Relaxed structures: Ta2NbCN2

In Ta2NbCN2, a fraction x of the Nb atoms was replaced by Zr. Every composition used one cell of 12 atoms with 2 of these sites, and the atoms and the lattice relaxed.

Ta2NbCN2 (Pm), relaxed in HISS:
{"group": "Pm", "cell": {"a": 5.159, "b": 2.912, "c": 5.241, "beta": 119.4}, "sites": [["C", "1b", 0.3914, 0.5, 0.001], ["N", "1b", 0.0007, 0.5, 0.3896], ["N", "1b", 0.614, 0.5, 0.6086], ["Nb", "1a", 0.3354, 0, 0.6692], ["Ta", "1a", 0.6669, 0, 0.3318], ["Ta", "1b", 0.9915, 0.5, 0.9998]]}

Ta4ZrNbC2N4 (Cm), relaxed in PBEsol:
{"group": "Cm", "cell": {"a": 10.378, "b": 5.886, "c": 5.309, "beta": 119.41}, "sites": [["C", "4b", 0.4432, 0.244, 0.9926], ["N", "4b", 0.0547, 0.2537, 0.6124], ["N", "4b", 0.2557, 0.2547, 0.3942], ["Nb", "2a", 0.0836, 0.5, 0.3311], ["Ta", "2a", 0.4175, 0.5, 0.6687], ["Ta", "2a", 0.418, 0, 0.6666], ["Ta", "4b", 0.2448, 0.2516, 0.0003], ["Zr", "2a", 0.0843, 0, 0.3344]]}

Ta4ZrNbC2N4 (Cm), relaxed in r2SCAN+SOC:
{"group": "Cm", "cell": {"a": 10.444, "b": 5.919, "c": 5.34, "beta": 119.46}, "sites": [["C", "4b", 0.4417, 0.2441, 0.9917], ["N", "4b", 0.0554, 0.2531, 0.6146], ["N", "4b", 0.2561, 0.2542, 0.3929], ["Nb", "2a", 0.0833, 0.5, 0.3299], ["Ta", "2a", 0.4173, 0.5, 0.6689], ["Ta", "2a", 0.4188, 0, 0.6679], ["Ta", "4b", 0.2449, 0.2521, 0.0005], ["Zr", "2a", 0.0843, 0, 0.3341]]}

Ta4ZrNbC2N4 (Cm), relaxed in HSE06:
{"group": "Cm", "cell": {"a": 10.398, "b": 5.906, "c": 5.319, "beta": 119.45}, "sites": [["C", "4b", 0.4423, 0.2438, 0.9925], ["N", "4b", 0.0552, 0.2533, 0.6133], ["N", "4b", 0.2557, 0.2542, 0.3935], ["Nb", "2a", 0.0836, 0.5, 0.3304], ["Ta", "2a", 0.4173, 0.5, 0.6684], ["Ta", "2a", 0.4188, 0, 0.6674], ["Ta", "4b", 0.2448, 0.2527, 0.0006], ["Zr", "2a", 0.0842, 0, 0.334]]}

Ta4ZrNbC2N4 (Cm), relaxed in HISS:
{"group": "Cm", "cell": {"a": 10.365, "b": 5.894, "c": 5.306, "beta": 119.43}, "sites": [["C", "4b", 0.4421, 0.2437, 0.9923], ["N", "4b", 0.0553, 0.253, 0.6134], ["N", "4b", 0.2559, 0.2539, 0.3937], ["Nb", "2a", 0.0834, 0.5, 0.3297], ["Ta", "2a", 0.4172, 0.5, 0.6689], ["Ta", "2a", 0.4193, 0, 0.668], ["Ta", "4b", 0.2447, 0.2532, 0.0006], ["Zr", "2a", 0.0841, 0, 0.3335]]}

Ta2ZrCN2 (Pm), relaxed in r2SCAN:
{"group": "Pm", "cell": {"a": 5.235, "b": 2.988, "c": 5.383, "beta": 118.77}, "sites": [["C", "1a", 0.3933, 0, 0.0159], ["N", "1a", 0.6234, 0, 0.6045], ["N", "1a", 0.9936, 0, 0.3831], ["Ta", "1a", 0.9858, 0, 0.9986], ["Ta", "1b", 0.6682, 0.5, 0.331], ["Zr", "1b", 0.3358, 0.5, 0.6668]]}

Ta2ZrCN2 (Pm), relaxed in PBEsol:
{"group": "Pm", "cell": {"a": 5.201, "b": 2.968, "c": 5.354, "beta": 118.74}, "sites": [["C", "1b", 0.3951, 0.5, 0.015], ["N", "1b", 0.6219, 0.5, 0.6035], ["N", "1b", 0.9939, 0.5, 0.3846], ["Ta", "1a", 0.6682, 0, 0.3317], ["Ta", "1b", 0.9858, 0.5, 0.9987], ["Zr", "1a", 0.3351, 0, 0.6664]]}

Ta2ZrCN2 (Pm), relaxed in HSE06:
{"group": "Pm", "cell": {"a": 5.196, "b": 2.988, "c": 5.362, "beta": 118.69}, "sites": [["C", "1a", 0.3954, 0, 0.0154], ["N", "1a", 0.6216, 0, 0.6034], ["N", "1a", 0.9944, 0, 0.385], ["Ta", "1a", 0.9853, 0, 0.9986], ["Ta", "1b", 0.6681, 0.5, 0.3317], ["Zr", "1b", 0.3352, 0.5, 0.6659]]}

Ta2ZrCN2 (Pm), relaxed in HISS:
{"group": "Pm", "cell": {"a": 5.182, "b": 2.982, "c": 5.351, "beta": 118.67}, "sites": [["C", "1a", 0.3949, 0, 0.0157], ["N", "1a", 0.6221, 0, 0.6034], ["N", "1a", 0.9944, 0, 0.385], ["Ta", "1a", 0.9851, 0, 0.9988], ["Ta", "1b", 0.6677, 0.5, 0.3308], ["Zr", "1b", 0.3359, 0.5, 0.6664]]}
